Crystal record: PdPt3In4 (Im-3m)

PdPt3In4 was built from PdIn (Pm-3m) by replacing 75% of the Pd by Pt in an ordered pattern.

Structure relaxed by r2SCAN in our DFT code. Relaxed separately: the hybrid HSE06 (our DFT code), PBEsol (our DFT code) and the machine-learned potential SevenNet-l3i5.

Computing times, on virtual CPUs of a shared AMD EPYC server
Method | k-points | One run
r2SCAN (our DFT code) | 8×8×8 | 36 s on 1 CPU
PBEsol (our DFT code) | 8×8×8 | 20 s on 1 CPU
r2SCAN-L (VASP) | 8×8×8 | not given
HSE06 (our DFT code) | 7×7×7 | 32 s on 8 CPUs
SevenNet-l3i5 | n/a | under 1 s on 1 CPU
One run is the wall time to compute the 8-atom cell from scratch, at fixed geometry with those k-points, plus any analysis of its bands, orbitals and charges, which differs between methods.

r2SCAN: This metal's shear constants change too much with the k-mesh or smearing to give. HSE06 tends to make a metal's bands too wide and its moments too large, so a GGA is often nearer to measurement. The density of states is a broadened average over interpolated bands, and can be 20% or more from the value at the Fermi level itself.

The crystal is cubic, Im-3m (No. 229), with a = 6.557 Å. Its sites are Pt 6b (0, 0, 1/2); Pd 2a (0, 0, 0); In 8c (1/4, 1/4, 1/4).

Formation energy (eV/atom): r2SCAN gives −0.499, HSE06 gives −0.613, PBEsol gives −0.426, SevenNet-l3i5 gives −0.435
Volume per atom (Å³): r2SCAN gives 17.62, HSE06 gives 17.61, PBEsol gives 17.36, SevenNet-l3i5 gives 18.35
Bulk modulus (GPa): r2SCAN gives 154, HSE06 gives 152, PBEsol gives 156
Density of states within 0.4 eV of E_F (states/eV per atom): r2SCAN gives 0.32, HSE06 gives 0.29, PBEsol gives 0.36

It has no band gap in r2SCAN, and the states at the Fermi level are mainly In p and Pt d. It has none in HSE06 either.

At 0 K, PBEsol finds no imaginary vibration at the zone centre, though SevenNet-l3i5 finds almost no stiffness against one strain. Its r2SCAN energy of mixing from PdIn and PtIn in the Pm-3m structure is −7 meV/atom.